Relaxed structures: HfZr3O8

In HfZr3O8, one Zr atom in 6 (site 2 of 2) was replaced by Sc, V or Ta. All runs used one cell of 24 atoms, in which the atoms and the lattice relaxed.

Sc substituting for Zr (site 2 of 2) in HfZr3O8 (Pmm2), 1 in 6, relaxed in PBE:
{"group": "Amm2", "cell": {"a": 7.267, "b": 7.248, "c": 10.476}, "sites": [["Hf", "2b", 0.5, 0, 0.0006], ["Hf", "2b", 0.5, 0, 0.4976], ["O", "4c", 0.2495, 0, 0.4044], ["O", "4c", 0.2512, 0, 0.6527], ["O", "4c", 0.2528, 0, 0.9021], ["O", "4c", 0.2607, 0, 0.155], ["O", "4d", 0, 0.2451, 0.3476], ["O", "4d", 0, 0.2495, 0.0997], ["O", "4e", 0.5, 0.2453, 0.3451], ["O", "4e", 0.5, 0.2476, 0.5937], ["Sc", "2a", 0, 0, 0.9982], ["Zr", "2a", 0, 0, 0.5024], ["Zr", "8f", 0.2474, 0.2499, 0.7502]]}

V substituting for Zr (site 2 of 2) in HfZr3O8 (Pmm2), 1 in 6, spin-polarized, relaxed in PBE:
{"group": "Amm2", "cell": {"a": 7.227, "b": 7.167, "c": 10.588}, "sites": [["Hf", "2b", 0.5, 0, 0.0073], ["Hf", "2b", 0.5, 0, 0.501], ["O", "4c", 0.2174, 0, 0.6551], ["O", "4c", 0.2247, 0, 0.9119], ["O", "4c", 0.2626, 0, 0.4041], ["O", "4c", 0.2888, 0, 0.1591], ["O", "4d", 0, 0.2132, 0.334], ["O", "4d", 0, 0.2229, 0.0812], ["O", "4e", 0.5, 0.2185, 0.8521], ["O", "4e", 0.5, 0.2352, 0.6017], ["V", "2a", 0, 0, 0.9956], ["Zr", "2a", 0, 0, 0.4938], ["Zr", "8f", 0.252, 0.249, 0.2509]]}

Ta substituting for Zr (site 2 of 2) in HfZr3O8 (Pmm2), 1 in 6, spin-polarized, relaxed in PBE:
{"group": "Amm2", "cell": {"a": 7.221, "b": 7.246, "c": 10.524}, "sites": [["Hf", "2b", 0.5, 0, 0.002], ["Hf", "2b", 0.5, 0, 0.5028], ["O", "4c", 0.237, 0, 0.6537], ["O", "4c", 0.2396, 0, 0.9074], ["O", "4c", 0.2589, 0, 0.4026], ["O", "4c", 0.266, 0, 0.1526], ["O", "4d", 0, 0.234, 0.3445], ["O", "4d", 0, 0.2408, 0.0917], ["O", "4e", 0.5, 0.2314, 0.8485], ["O", "4e", 0.5, 0.2442, 0.598], ["Ta", "2a", 0, 0, 0.0006], ["Zr", "2a", 0, 0, 0.4968], ["Zr", "8f", 0.251, 0.249, 0.2499]]}
